Relaxed structures: K5Cl4Br

Films of K5Cl4Br with (11-20) faces were cut to different thicknesses. Each has the bulk's composition, and bare surfaces. Indices refer to the conventional cell of the ordered crystal (R-3m). On the cubic axes of the simpler crystal in which Cl and Br aren't told apart, (11-20) is of the type {110}. The in-plane lattice was held at the bulk's, and all atoms relaxed.

K5Cl4Br (R-3m), relaxed in PBE (VASP):
{"group": "R-3m", "cell": {"a": 4.557, "c": 55.866}, "sites": [["Br", "3a", 0, 0, 0], ["Cl", "6c", 0, 0, 0.1993], ["Cl", "6c", 0, 0, 0.402], ["K", "3b", 0, 0, 0.5], ["K", "6c", 0, 0, 0.1013], ["K", "6c", 0, 0, 0.2974]]}

The (11-20) surface of K5Cl4Br (R-3m), 4.6 Å film, relaxed in PBE (VASP):
20
Lattice="18.807 -0.0001 0 -1.104 7.8149 0 0 0 15.2783" pbc="T T F"
Br -0.552 3.907 6.362
Cl 14.873 0.847 6.624
Cl 7.214 2.32 6.589
Cl 10.489 5.494 6.589
Cl 2.83 6.968 6.624
K 9.403 0 6.737
K 1.758 1.45 6.714
K 12.673 3.162 6.721
K 5.03 4.652 6.721
K 15.945 6.365 6.714
K 8.851 3.907 8.541
K 5.582 0.745 8.558
K 16.497 2.457 8.564
K 1.205 5.358 8.564
K 12.121 7.07 8.558
Cl 11.041 1.587 8.689
Cl 3.382 3.061 8.655
Cl 14.321 4.754 8.655
Cl 6.662 6.228 8.689
Br 0 0 8.916

The (11-20) surface of K5Cl4Br (R-3m), 6.8 Å film, relaxed in PBE (VASP):
30
Lattice="18.807 -0.0001 0 -1.104 7.8149 0 0 0 17.5567" pbc="T T F"
Br -0.552 3.907 6.383
K 9.403 0 6.644
Cl 14.826 0.836 6.599
K 1.831 1.483 6.571
Cl 7.217 2.333 6.584
Cl 10.486 5.481 6.584
K 15.872 6.332 6.571
Cl 2.877 6.979 6.599
K 12.666 3.157 6.661
K 5.037 4.658 6.661
Br 0 0 8.778
K 5.596 0.757 8.778
Cl 11.027 1.575 8.778
K 16.507 2.398 8.778
Cl 3.378 3.074 8.778
K 8.851 3.907 8.778
Cl 14.325 4.741 8.778
K 1.196 5.417 8.778
Cl 6.676 6.24 8.778
K 12.107 7.058 8.778
K 9.403 0 10.913
K 12.666 3.157 10.896
K 5.037 4.658 10.896
Cl 14.826 0.836 10.957
K 1.831 1.483 10.985
Cl 7.217 2.333 10.973
Cl 10.486 5.481 10.973
K 15.872 6.332 10.985
Cl 2.877 6.979 10.957
Br -0.552 3.907 11.174

The (11-20) surface of K5Cl4Br (R-3m), 9.1 Å film, relaxed in PBE (VASP):
40
Lattice="18.807 -0.0001 0 -1.104 7.8149 0 0 0 19.835" pbc="T T F"
Br -0.552 3.907 6.328
Cl 14.812 0.818 6.584
K 1.823 1.5 6.59
Cl 7.22 2.329 6.603
Cl 10.483 5.486 6.603
K 15.88 6.315 6.59
Cl 2.89 6.997 6.584
K 9.403 0 6.7
K 12.655 3.156 6.695
K 5.048 4.659 6.695
K 16.496 2.388 8.637
K 1.207 5.427 8.637
K 5.58 0.76 8.712
Cl 3.375 3.082 8.743
K 8.851 3.907 8.703
Cl 14.328 4.733 8.743
K 12.123 7.055 8.712
Br 0 0 8.752
Cl 11.037 1.575 8.772
Cl 6.665 6.24 8.772
K 9.403 0 11.132
Cl 14.88 0.825 11.092
Cl 7.217 2.333 11.063
K 12.675 3.148 11.123
Br -0.552 3.907 11.083
K 5.028 4.667 11.123
Cl 10.485 5.482 11.063
Cl 2.823 6.99 11.092
K 1.759 1.519 11.198
K 15.944 6.296 11.198
K 5.6 0.752 13.14
K 8.851 3.907 13.135
K 12.103 7.063 13.14
Cl 11.035 1.578 13.232
K 16.432 2.408 13.245
K 1.271 5.407 13.245
Cl 6.668 6.237 13.232
Cl 3.442 3.09 13.251
Cl 14.26 4.725 13.251
Br 0 0 13.507
